Relaxed structures: ZrSi

Films of ZrSi were cut with (001), (010) or (110) faces. Each has the bulk's composition, and bare surfaces. The in-plane lattice was held at the bulk's, and all atoms relaxed.

ZrSi (Cmcm), relaxed in PBEsol (GPAW):
{"group": "Cmcm", "cell": {"a": 3.727, "b": 9.879, "c": 3.744}, "sites": [["Si", "4c", 0, 0.0787, 0.75], ["Zr", "4c", 0, 0.3547, 0.75]]}

The (001) surface of ZrSi (Cmcm), 13.1 Å film, relaxed in PBEsol (GPAW):
14
Lattice="5.2794 0.0004 0 -1.316 3.4873 0 0 0 24.2354" pbc="T T F"
Si 0.626 0.236 6.419
Zr 3.302 1.246 6.63
Zr 0.693 2.253 8.339
Si 3.259 3.222 8.374
Si 0.744 0.281 10.241
Zr 3.301 1.246 10.244
Zr 0.686 2.251 12.118
Si 3.249 3.218 12.118
Si 0.744 0.281 13.994
Zr 3.301 1.246 13.991
Zr 0.693 2.253 15.896
Si 3.259 3.222 15.862
Zr 3.302 1.246 17.605
Si 0.626 0.236 17.816

The (010) surface of ZrSi (Cmcm), 14.8 Å film, relaxed in PBEsol (GPAW):
12
Lattice="3.7441 0 0 0 3.7273 0 0 0 25.7582" pbc="T T F"
Zr 0.936 0 6.684
Si 2.808 1.864 6.895
Si 0.936 1.864 8.714
Zr 2.808 0 9.343
Zr 0.936 1.864 11.442
Si 2.808 0 12.091
Si 0.936 0 13.667
Zr 2.808 1.864 14.316
Zr 0.936 0 16.415
Si 2.808 1.864 17.044
Si 0.936 1.864 18.863
Zr 2.808 0 19.074

The (110) surface of ZrSi (Cmcm), 14.0 Å film, relaxed in PBEsol (GPAW):
16
Lattice="3.7441 0 0 0 5.2794 0 0 0 25.9476" pbc="T T F"
Zr 2.808 0.716 6.737
Si 2.808 3.304 7.288
Si 0.936 4.659 8.011
Zr 0.936 1.956 8.98
Zr 2.808 4.646 9.982
Si 2.808 1.921 10.95
Si 0.936 3.373 11.504
Zr 0.936 0.649 12.48
Zr 2.808 3.328 13.467
Si 2.808 0.604 14.443
Si 0.936 2.057 14.997
Zr 0.936 4.611 15.966
Zr 2.808 2.022 16.968
Si 2.808 4.598 17.937
Si 0.936 0.674 18.66
Zr 0.936 3.261 19.211
